Sr4P3N (Cm)

Sr4P3N was built from SrN (C2/m) by replacing 75% of the N by P in an ordered pattern.

How was it computed?
We optimised the atoms and lattice with plane-wave r2SCAN, keeping the symmetry. For comparison we relaxed it with the hybrid HSE06, PBEsol and the machine-learned potential PET-OMAD-S.

Computing times, on virtual CPUs of a shared AMD EPYC server
Method | k-points | One run
r2SCAN | 10×10×5 | 4.3 min on 1 CPU
PBEsol | 10×10×5 | 2.2 min on 1 CPU
r2SCAN+SOC | 10×10×5 | 2.6 min on 4 CPUs
HSE06 | 8×8×4 | 70 s on 8 CPUs
PET-OMAD-S | n/a | 1.1 s on 1 CPU
One run is the wall time to compute the 8-atom cell from scratch, at fixed geometry with those k-points, plus any analysis of its bands, orbitals and charges, which differs between methods.

The formation energy's elemental references include orthorhombic P. HSE06 tends to make a metal's bands too wide and its moments too large, so a GGA is often nearer to measurement. The density of states is a broadened average over interpolated bands, and can be 20% or more from the value at the Fermi level itself.

Where are the atoms?
The crystal is monoclinic (Cm). Its primitive cell in extended XYZ format, in Å:
8
Lattice="7.1525 -2.2031 -0.1449 7.1525 2.2031 -0.1449 -0.7231 0 7.9698" pbc="T T T"
P 3.311 0 5.954
P 10.19 0 1.748
P 6.611 0 3.076
N 7.203 0 4.568
Sr 1.661 0 3.435
Sr 12.016 0 4.414
Sr 4.721 0 0.846
Sr 8.615 0 6.68

What does the calculation predict?
Method | Formation energy (eV/atom) | Volume per atom (Å³) | Bulk modulus (GPa) | Density of states within 0.4 eV of E_F (states/eV per atom)
r2SCAN | −0.933 | 31.34 | n/a | 0.45
HSE06 | −0.787 | 31.52 | n/a | 0.38
PBEsol | −0.792 | 29.63 | n/a | 0.43
PET-OMAD-S | −0.811 | 29.91 | 29 | n/a

It has no band gap in r2SCAN, and the states at the Fermi level are mainly P p and N p. It has none in HSE06 either. The hybrid HISS in a DFT program has no result, as it relaxes the crystal to another structure.

What is known of its stability?
At 0 K, r2SCAN finds no imaginary vibration at the zone centre, though PET-OMAD-S finds it unstable, with imaginary vibration in a supercell of 64 atoms (down to 27i cm⁻¹).